ErCoSb2 (Cmcm)

The starting structure is that of CeRhSn2 (Cmcm), with Ce replaced by Er, Rh replaced by Co, and Sn replaced by Sb.

Method
VASP relaxed the atoms and the lattice in PBE, with PBE PAW potentials (Co, Sb, Er_3), a 520 eV cutoff, Gaussian smearing of 0.1 eV and 6×6×3 k-points along the computed cell's own vectors. The spins are collinear and spin–orbit coupling is left out, so no moment has an orbital part. An atom's moment is the part within a sphere round it, so the atoms' moments needn't add up to the cell's.

Computing times, on virtual CPUs of a shared Intel Xeon server
Method | k-points | Work | Runs | Total CPU time
PBE (VASP) | 6×6×3 | 1 cell of 16 atoms, relaxed | 4 | 3.5 h
A total includes any relaxation, mostly from another method's geometry, and further runs for band edges, spin states, other properties or references, whose cells and meshes can differ.

A machine-learned potential finds that the relaxed structure, once disturbed, distorts and gains about 31 meV per atom or more. The 4f electrons of Er are frozen in the core, as in Er³⁺, so no computed moment includes theirs. By Hund's rules the free ion has 9 μB, from spin and orbit together, and a crystal's field can lower that. The PBE formation energy is against the pure elements, each relaxed by the same method, and has no fitted corrections. In a test on known compounds, such values lay typically 0.05 eV per atom from measured enthalpies, and over 0.18 in one case of ten. It doesn't show whether the crystal is stable against other compounds.

Structure
The crystal is orthorhombic (Cmcm). Its 16-atom cell in fractional coordinates:
a, b, c = 4.439, 8.962, 9.036 Å; α, β, γ = 90°, 90°, 75.66°
Co 0.8498 0.3005 0.9985
Co 0.1502 0.6995 0.0015
Co 0.1502 0.6995 0.4985
Co 0.8498 0.3005 0.5015
Sb 0.6991 0.6019 0.0806
Sb 0.3009 0.3981 0.9194
Sb 0.3009 0.3981 0.5806
Sb 0.6991 0.6019 0.4194
Sb 0.9209 0.1583 0.75
Sb 0.0791 0.8417 0.25
Sb 0.0853 0.8293 0.75
Sb 0.9147 0.1707 0.25
Er 0.7069 0.5862 0.75
Er 0.2931 0.4138 0.25
Er 0.5 0 0
Er 0.5 0 0.5

Spin moments in μB, without the 4f electrons of Er, in the same order of atoms:
PBE: 0.00 0.00 0.00 0.00 0.00 0.00 0.00 0.00 0.00 0.00 0.00 0.00 0.00 0.00 0.00 0.00

Results
Property | Method and value
Net spin moment of the 16-atom cell, without the 4f electrons of Er | PBE gives 0.00 μB
Formation energy | PBE gives −0.440 eV/atom
Volume | PBE gives 21.77 Å³ per atom

In PBE the state given has no atom with a moment of 0.1 μB or more, and no gap or one of under 0.1 eV. Its spins started with sizes of 2.5 μB on Co. The crystal was first relaxed from a start with parallel spins, and two other patterns of signs were then tried at that geometry. Both ended with much the same moments as the first. An order that wasn't tried may lie lower. The relaxation kept the symmetry of the atoms and their starting spins. Any distortions of under 0.02 Å were then averaged out.